Relaxed structures: CdSnS3

In CdSnS3, one Cd atom in 6 was replaced by In, Tl or Bi. All runs used one cell of 30 atoms, in which the atoms and the lattice relaxed.

In substituting for Cd in CdSnS3 (R-3), 1 in 6, relaxed in PBE (Quantum ESPRESSO):
30
Lattice="3.3218 5.7535 0 3.3218 -5.7535 0 0 0 -18.1147" pbc="T T T"
Cd 3.322 -1.918 -17.373
S 4.475 0.268 -16.625
S 1.317 1.744 -16.625
S 4.174 3.741 -16.625
Sn 0 0 -15.277
Sn 3.322 1.918 -14.969
S 1.986 0.15 -13.536
S 5.521 1.645 -13.536
S 2.459 3.959 -13.536
Cd 3.322 -1.918 -12.741
In 0 0 -11.582
S 4.411 -3.616 -10.561
S 1.307 -2.013 -10.561
S 4.247 -0.125 -10.561
Sn 3.322 1.918 -9.204
Sn 3.322 -1.918 -8.836
S 2.47 0.117 -7.532
S 5.307 2.08 -7.532
S 2.188 3.556 -7.532
Cd 0 0 -6.754
Cd 3.322 1.918 -5.238
S 4.172 -3.951 -4.544
S 1.136 -1.638 -4.544
S 4.657 -0.165 -4.544
Sn 3.322 -1.918 -3.187
Sn 0 0 -2.854
S 2.472 -3.721 -1.499
S 5.309 -1.752 -1.499
S 2.185 -0.28 -1.499
Cd 3.322 1.918 -0.815

Tl substituting for Cd in CdSnS3 (R-3), 1 in 6, spin-polarized, relaxed in PBE (Quantum ESPRESSO):
30
Lattice="3.3294 5.7666 0 3.3294 -5.7666 0 0 0 -18.252" pbc="T T T"
Cd 3.329 -1.922 -17.478
S 4.488 0.273 -16.794
S 1.322 1.744 -16.794
S 4.178 3.75 -16.794
Sn 0 0 -15.416
Sn 3.329 1.922 -15.158
S 2.031 0.169 -13.771
S 5.497 1.674 -13.771
S 2.461 3.924 -13.771
Cd 3.329 -1.922 -13.015
Tl 0 0 -11.463
S 4.531 -3.456 -10.58
S 1.401 -2.196 -10.58
S 4.057 -0.115 -10.58
Sn 3.329 1.922 -9.204
Sn 3.329 -1.922 -8.867
S 2.46 0.116 -7.532
S 5.328 2.072 -7.532
S 2.2 3.578 -7.532
Cd 0 0 -6.755
Cd 3.329 1.922 -5.292
S 4.192 -3.963 -4.536
S 1.131 -1.649 -4.536
S 4.665 -0.155 -4.536
Sn 3.329 -1.922 -3.204
Sn 0 0 -2.858
S 2.478 -3.727 -1.521
S 5.318 -1.758 -1.521
S 2.193 -0.283 -1.521
Cd 3.329 1.922 -0.866

Bi substituting for Cd in CdSnS3 (R-3), 1 in 6, relaxed in PBE (Quantum ESPRESSO):
30
Lattice="3.338 5.7816 0 3.338 -5.7816 0 0 0 -18.2533" pbc="T T T"
Cd 3.338 -1.927 -17.509
S 4.504 0.264 -16.815
S 1.315 1.749 -16.815
S 4.195 3.769 -16.815
Sn 0 0 -15.477
Sn 3.338 1.927 -15.164
S 2.019 0.095 -13.746
S 5.584 1.701 -13.746
S 2.411 3.986 -13.746
Cd 3.338 -1.927 -12.802
Bi 0 0 -11.726
S 4.513 -3.534 -10.576
S 1.359 -2.141 -10.576
S 4.142 -0.107 -10.576
Sn 3.338 1.927 -9.161
Sn 3.338 -1.927 -8.857
S 2.478 0.1 -7.516
S 5.35 2.096 -7.516
S 2.186 3.586 -7.516
Cd 0 0 -6.769
Cd 3.338 1.927 -5.225
S 4.197 -3.975 -4.549
S 1.135 -1.647 -4.549
S 4.682 -0.16 -4.549
Sn 3.338 -1.927 -3.207
Sn 0 0 -2.862
S 2.48 -3.736 -1.524
S 5.334 -1.766 -1.524
S 2.2 -0.28 -1.524
Cd 3.338 1.927 -0.86
